Relaxed structures: CsAuCdTe2

In CsAuCdTe2, every Cd atom was replaced by Ca, Zn, Hg or Pb. Each began in the structure of CsAuCdTe2, and the atoms and the lattice relaxed within its symmetry.

CsAuCdTe2 (Cmme), relaxed in LDA (VASP):
{"group": "Cmme", "cell": {"a": 6.681, "b": 14.5, "c": 6.926}, "sites": [["Au", "4d", 0, 0, 0.5], ["Cd", "4a", 0.25, 0, 0], ["Cs", "4g", 0, 0.25, 0.2698], ["Te", "8m", 0, 0.1166, 0.7777]]}

CsAuCdTe2 (Cmme), relaxed in vdW-DF3-opt2 (Quantum ESPRESSO):
{"group": "Cmme", "cell": {"a": 6.913, "b": 14.817, "c": 7.033}, "sites": [["Au", "4d", 0, 0, 0.5], ["Cd", "4a", 0.25, 0, 0], ["Cs", "4g", 0, 0.25, 0.2722], ["Te", "8m", 0, 0.1163, 0.7798]]}

CsAuCdTe2 (Cmme), relaxed in optB88-vdW (CP2K):
{"group": "Cmme", "cell": {"a": 7.033, "b": 14.954, "c": 7.149}, "sites": [["Au", "4d", 0, 0, 0.5], ["Cd", "4a", 0.25, 0, 0], ["Cs", "4g", 0, 0.25, 0.2747], ["Te", "8m", 0, 0.1153, 0.7808]]}

CsAuCaTe2 (Cmme), unstable to distortion according to a learned potential, relaxed in LDA (VASP):
{"group": "Cmme", "cell": {"a": 7.297, "b": 16.501, "c": 5.923}, "sites": [["Au", "4d", 0, 0, 0.5], ["Ca", "4a", 0.25, 0, 0], ["Cs", "4g", 0, 0.25, 0.732], ["Te", "8m", 0, 0.1221, 0.229]]}

CsAuCaTe2 (Cmme), unstable to distortion according to a learned potential, relaxed in vdW-DF3-opt2 (Quantum ESPRESSO):
{"group": "Cmme", "cell": {"a": 7.471, "b": 16.747, "c": 6.091}, "sites": [["Au", "4d", 0, 0, 0.5], ["Ca", "4a", 0.25, 0, 0], ["Cs", "4g", 0, 0.25, 0.7276], ["Te", "8m", 0, 0.1213, 0.2255]]}

CsAuCaTe2 (Cmme), unstable to distortion according to a learned potential, relaxed in optB88-vdW (CP2K):
{"group": "Cmme", "cell": {"a": 7.552, "b": 16.82, "c": 6.182}, "sites": [["Au", "4d", 0, 0, 0.5], ["Ca", "4a", 0.25, 0, 0], ["Cs", "4g", 0, 0.25, 0.7222], ["Te", "8m", 0, 0.1204, 0.2215]]}

CsAuZnTe2 (Cmme), relaxed in LDA (VASP):
{"group": "Cmme", "cell": {"a": 6.41, "b": 13.976, "c": 7.097}, "sites": [["Au", "4d", 0, 0, 0.5], ["Cs", "4g", 0, 0.25, 0.2742], ["Te", "8m", 0, 0.1075, 0.7934], ["Zn", "4a", 0.25, 0, 0]]}

CsAuZnTe2 (Cmme), relaxed in vdW-DF3-opt2 (Quantum ESPRESSO):
{"group": "Cmme", "cell": {"a": 6.613, "b": 14.251, "c": 7.188}, "sites": [["Au", "4d", 0, 0, 0.5], ["Cs", "4g", 0, 0.25, 0.2769], ["Te", "8m", 0, 0.1077, 0.7953], ["Zn", "4a", 0.25, 0, 0]]}

CsAuZnTe2 (Cmme), relaxed in optB88-vdW (CP2K):
{"group": "Cmme", "cell": {"a": 6.75, "b": 14.406, "c": 7.299}, "sites": [["Au", "4d", 0, 0, 0.5], ["Cs", "4g", 0, 0.25, 0.2775], ["Te", "8m", 0, 0.1068, 0.7955], ["Zn", "4a", 0.25, 0, 0]]}

CsAuHgTe2 (Cmme), relaxed in LDA (VASP):
{"group": "Cmme", "cell": {"a": 6.798, "b": 14.127, "c": 7.095}, "sites": [["Au", "4d", 0, 0, 0.5], ["Cs", "4g", 0, 0.25, 0.2623], ["Hg", "4a", 0.25, 0, 0], ["Te", "8m", 0, 0.1162, 0.7758]]}

CsAuHgTe2 (Cmme), relaxed in vdW-DF3-opt2 (Quantum ESPRESSO):
{"group": "Cmme", "cell": {"a": 7.035, "b": 14.467, "c": 7.188}, "sites": [["Au", "4d", 0, 0, 0.5], ["Cs", "4g", 0, 0.25, 0.2654], ["Hg", "4a", 0.25, 0, 0], ["Te", "8m", 0, 0.1163, 0.7773]]}

CsAuHgTe2 (Cmme), relaxed in optB88-vdW (CP2K):
{"group": "Cmme", "cell": {"a": 7.162, "b": 14.612, "c": 7.318}, "sites": [["Au", "4d", 0, 0, 0.5], ["Cs", "4g", 0, 0.25, 0.2673], ["Hg", "4a", 0.25, 0, 0], ["Te", "8m", 0, 0.1154, 0.777]]}

CsAuPbTe2 (Cmme), unstable to distortion according to a learned potential, relaxed in PBEsol (our DFT code):
{"group": "Cmme", "cell": {"a": 7.338, "b": 16.235, "c": 6.412}, "sites": [["Au", "4d", 0, 0, 0.5], ["Cs", "4g", 0, 0.25, 0.7457], ["Pb", "4a", 0.25, 0, 0], ["Te", "8m", 0, 0.1248, 0.2501]]}

CsAuPbTe2 (Cmme), unstable to distortion according to a learned potential, relaxed in r2SCAN (our DFT code):
{"group": "Cmme", "cell": {"a": 7.57, "b": 16.539, "c": 6.532}, "sites": [["Au", "4d", 0, 0, 0.5], ["Cs", "4g", 0, 0.25, 0.7422], ["Pb", "4a", 0.25, 0, 0], ["Te", "8m", 0, 0.1211, 0.247]]}

CsAuPbTe2 (Cmme), unstable to distortion according to a learned potential, relaxed in LDA (VASP):
{"group": "Cmme", "cell": {"a": 7.092, "b": 16.165, "c": 6.279}, "sites": [["Au", "4d", 0, 0, 0.5], ["Cs", "4g", 0, 0.25, 0.7513], ["Pb", "4a", 0.25, 0, 0], ["Te", "8m", 0, 0.1275, 0.2547]]}

CsAuPbTe2 (Cmme), unstable to distortion according to a learned potential, relaxed in vdW-DF3-opt2 (Quantum ESPRESSO):
{"group": "Cmme", "cell": {"a": 7.306, "b": 16.328, "c": 6.484}, "sites": [["Au", "4d", 0, 0, 0.5], ["Cs", "4g", 0, 0.25, 0.7452], ["Pb", "4a", 0.25, 0, 0], ["Te", "8m", 0, 0.1263, 0.2494]]}

CsAuPbTe2 (Cmme), unstable to distortion according to a learned potential, relaxed in optB88-vdW (CP2K):
{"group": "Cmme", "cell": {"a": 7.534, "b": 16.437, "c": 6.618}, "sites": [["Au", "4d", 0, 0, 0.5], ["Cs", "4g", 0, 0.25, 0.7428], ["Pb", "4a", 0.25, 0, 0], ["Te", "8m", 0, 0.1261, 0.2494]]}

CsAuPbTe2 (Cmme), held on the lattice of CsAuCdTe2, relaxed in HSE06 (our DFT code):
{"group": "Cmme", "cell": {"a": 7.158, "b": 15.137, "c": 7.061}, "sites": [["Au", "4d", 0, 0, 0.5], ["Cs", "4g", 0, 0.25, 0.7347], ["Pb", "4a", 0.25, 0, 0], ["Te", "8m", 0, 0.1249, 0.2496]]}

CsAuPbTe2 (Cmme), held on the lattice of CsAuCdTe2, relaxed in PBEsol (our DFT code):
{"group": "Cmme", "cell": {"a": 6.858, "b": 14.692, "c": 7.005}, "sites": [["Au", "4d", 0, 0, 0.5], ["Cs", "4g", 0, 0.25, 0.2599], ["Pb", "4a", 0.25, 0, 0], ["Te", "8m", 0, 0.1299, 0.7461]]}

CsAuPbTe2 (Cmme), held on the lattice of CsAuCdTe2, relaxed in r2SCAN (our DFT code):
{"group": "Cmme", "cell": {"a": 7.044, "b": 15.108, "c": 7.027}, "sites": [["Au", "4d", 0, 0, 0.5], ["Cs", "4g", 0, 0.25, 0.7386], ["Pb", "4a", 0.25, 0, 0], ["Te", "8m", 0, 0.1265, 0.2522]]}

CsAuPbTe2 (Cmme), held on the lattice of CsAuCdTe2, relaxed in LDA (VASP):
{"group": "Cmme", "cell": {"a": 6.681, "b": 14.499, "c": 6.926}, "sites": [["Au", "4d", 0, 0, 0.5], ["Cs", "4g", 0, 0.25, 0.2554], ["Pb", "4a", 0.25, 0, 0], ["Te", "8m", 0, 0.1325, 0.7437]]}

CsAuPbTe2 (Cmme), held on the lattice of CsAuCdTe2, relaxed in vdW-DF3-opt2 (Quantum ESPRESSO):
{"group": "Cmme", "cell": {"a": 6.913, "b": 14.817, "c": 7.033}, "sites": [["Au", "4d", 0, 0, 0.5], ["Cs", "4g", 0, 0.25, 0.2608], ["Pb", "4a", 0.25, 0, 0], ["Te", "8m", 0, 0.131, 0.7486]]}

CsAuPbTe2 (Cmme), held on the lattice of CsAuCdTe2, relaxed in optB88-vdW (CP2K):
{"group": "Cmme", "cell": {"a": 7.034, "b": 14.952, "c": 7.148}, "sites": [["Au", "4d", 0, 0, 0.5], ["Cs", "4g", 0, 0.25, 0.262], ["Pb", "4a", 0.25, 0, 0], ["Te", "8m", 0, 0.1306, 0.7476]]}
